Relaxed structures: Co2NiCu2

Biaxial strain was applied to Co2NiCu2 in the (0001) plane. Positive strain is tensile. The atoms and the rest of the lattice relaxed, so that the only stress is the imposed one.

Co2NiCu2 (R3m), -0.5% biaxial strain in the (0001) plane, spin-polarized, relaxed in PBEsol (VASP):
{"group": "R3m", "cell": {"a": 2.456, "c": 30.569}, "sites": [["Co", "3a", 0, 0, 0.4007], ["Co", "3a", 0, 0, 0.7973], ["Cu", "3a", 0, 0, 0.1991], ["Cu", "3a", 0, 0, 0.6011], ["Ni", "3a", 0, 0, 0.0018]]}

Co2NiCu2 (R3m), -1% biaxial strain in the (0001) plane, spin-polarized, relaxed in PBEsol (VASP):
{"group": "R3m", "cell": {"a": 2.444, "c": 30.662}, "sites": [["Co", "3a", 0, 0, 0.2027], ["Co", "3a", 0, 0, 0.5993], ["Cu", "3a", 0, 0, 0.3989], ["Cu", "3a", 0, 0, 0.8009], ["Ni", "3a", 0, 0, 0.9982]]}

Co2NiCu2 (R3m), -1.5% biaxial strain in the (0001) plane, spin-polarized, relaxed in PBEsol (VASP):
{"group": "R3m", "cell": {"a": 2.432, "c": 30.758}, "sites": [["Co", "3a", 0, 0, 0.2027], ["Co", "3a", 0, 0, 0.5993], ["Cu", "3a", 0, 0, 0.3989], ["Cu", "3a", 0, 0, 0.8009], ["Ni", "3a", 0, 0, 0.9981]]}

Co2NiCu2 (R3m), -1.5% biaxial strain in the (0001) plane, other dimensions held, spin-polarized, relaxed in PBEsol (VASP):
{"group": "R3m", "cell": {"a": 2.432, "c": 30.476}, "sites": [["Co", "3a", 0, 0, 0.2026], ["Co", "3a", 0, 0, 0.5994], ["Cu", "3a", 0, 0, 0.3989], ["Cu", "3a", 0, 0, 0.8008], ["Ni", "3a", 0, 0, 0.9982]]}
